Relaxed structures: C3Si

Films of C3Si with (11-20) faces were cut to different thicknesses. Each has the bulk's composition, and bare surfaces. Indices refer to the conventional cell of the ordered crystal (R3m). On the cubic axes of the simpler crystal in which Si and C aren't told apart, (11-20) is of the type {110}. The in-plane lattice was held at the bulk's, and all atoms relaxed.

The (11-20) surface of C3Si (R3m), 4.3 Å film, relaxed in PBE (VASP):
12
Lattice="4.9714 0 0 -1.6212 4.6423 0 0 0 15.8389" pbc="T T F"
C 0.629 4.519 6.342
Si 2.534 1.653 6.566
C -0.576 4.008 6.907
C -0.86 2.514 7.121
C 0.123 0.135 7.919
C 0.161 1.704 7.919
C 1.499 2.301 7.919
Si 1.654 4.13 7.919
C -0.86 2.514 8.717
C -0.576 4.008 8.932
Si 2.534 1.653 9.273
C 0.629 4.519 9.497

The (11-20) surface of C3Si (R3m), 5.7 Å film, relaxed in PBE (VASP):
16
Lattice="4.9714 0 0 -1.6212 4.6423 0 0 0 17.2584" pbc="T T F"
C 0.619 4.548 6.233
Si 2.605 1.639 6.494
C -0.655 4.007 6.745
C -0.758 2.504 6.761
C -0.016 0.181 7.299
C 0.206 1.671 7.313
Si 1.617 4.086 7.707
C 1.515 2.254 7.826
C 0.705 4.575 9.432
Si 2.428 1.765 9.552
C -0.604 3.992 9.945
C -0.826 2.502 9.96
C 0.053 0.183 10.498
C 0.155 1.686 10.514
Si 1.794 3.961 10.765
C 1.429 2.227 11.025

The (11-20) surface of C3Si (R3m), 7.1 Å film, relaxed in PBE (VASP):
20
Lattice="4.9714 0 0 -1.6212 4.6423 0 0 0 18.6779" pbc="T T F"
C 0.599 4.54 6.371
Si 2.551 1.687 6.507
C -0.818 2.477 6.941
C -0.603 3.979 6.916
Si 1.657 4.083 7.806
C 0.118 0.08 7.936
C 0.094 1.745 7.94
C 1.503 2.283 7.878
Si 2.499 1.759 9.339
C -0.677 2.364 9.339
C -0.729 4.087 9.339
C 0.726 4.589 9.339
C 0.118 0.08 10.742
C 0.094 1.745 10.737
C 1.503 2.283 10.8
Si 1.657 4.083 10.872
C -0.818 2.477 11.737
C -0.603 3.979 11.762
Si 2.551 1.687 12.171
C 0.599 4.54 12.306

The (11-20) surface of C3Si (R3m), 8.5 Å film, relaxed in PBE (VASP):
24
Lattice="4.9714 0 0 -1.6212 4.6423 0 0 0 20.0973" pbc="T T F"
C 0.583 4.538 6.371
Si 2.553 1.686 6.523
C -0.616 3.988 6.933
C -0.837 2.479 6.964
Si 1.66 4.068 7.786
C 0.102 0.087 7.931
C 1.492 2.273 7.88
C 0.082 1.745 7.963
Si 2.508 1.758 9.324
C 0.735 4.593 9.305
C -0.664 2.361 9.401
C -0.709 4.08 9.393
C 0.147 0.04 10.697
C 0.102 1.759 10.704
C 1.546 2.272 10.792
Si 1.697 4.079 10.774
C -0.728 4.066 12.134
C -0.708 2.409 12.166
C 0.682 4.595 12.218
Si 2.47 1.746 12.311
C -0.027 0.158 13.133
C 0.194 1.667 13.164
Si 1.743 4.007 13.574
C 1.393 2.217 13.727
